Computed properties of CuPd5In2SnSb (Pm)

CuPd5In2SnSb was modelled from Ni6In2SnSb (Pmm2; itself made from Ni3InSb by substitution) by replacing Ni by Cu, then replacing 83.3% of the Cu by Pd in an ordered pattern.

How was it computed?
The geometry is from r2SCAN (VASP, 500 eV cutoff) under symmetry constraints. Values from PBEsol (GPAW) and the machine-learned potential MACE-MPA-0 follow a separate relaxation.

Computing times, on virtual CPUs of a shared Intel Xeon server
Method | k-points | One run
r2SCAN (VASP) | 7×6×4 | not given
r2SCAN (GPAW) | 7×6×4 | 8 min on 8 CPUs
PBEsol (GPAW) | 7×6×4 | 2.3 min on 8 CPUs
MACE-MPA-0 | n/a | under 1 s on 1 CPU
One run is the wall time to compute the 10-atom cell from scratch, at fixed geometry with those k-points, plus any analysis of its bands, orbitals and charges, which differs between methods.

The density of states is a broadened average over interpolated bands, and can be 20% or more from the value at the Fermi level itself.

Where are the atoms?
The crystal is monoclinic (Pm). Its primitive cell in extended XYZ format, in Å:
10
Lattice="4.3721 0 0 0 5.5224 -0.0193 0 -0.0274 7.7305" pbc="T T T"
Pd 0 4.205 1.269
Pd 2.186 2.655 0.036
Pd 2.186 4.093 5.158
Pd 2.186 1.308 5.187
Pd 0 2.609 3.796
Cu 0 1.369 1.29
In 2.186 5.458 7.696
In 0 5.45 3.866
Sn 2.186 3.08 2.563
Sb 0 2.775 6.389

What does the calculation predict?
Property | r2SCAN | PBEsol | MACE-MPA-0
Formation energy (eV/atom) | −0.364 | −0.366 | −0.358
Volume per atom (Å³) | 18.67 | 18.23 | 19.28
Bulk modulus (GPa) | n/a | n/a | 93
Density of states within 0.4 eV of E_F (states/eV per atom) | 0.40 | 0.41 | n/a

It has no band gap in r2SCAN.

What is known of its stability?
At 0 K, MACE-MPA-0 finds a vibration that is very soft or unstable. Its r2SCAN energy of mixing from Cu6In2SnSb and Pd6In2SnSb in the Pmm2 structure is −21 meV/atom.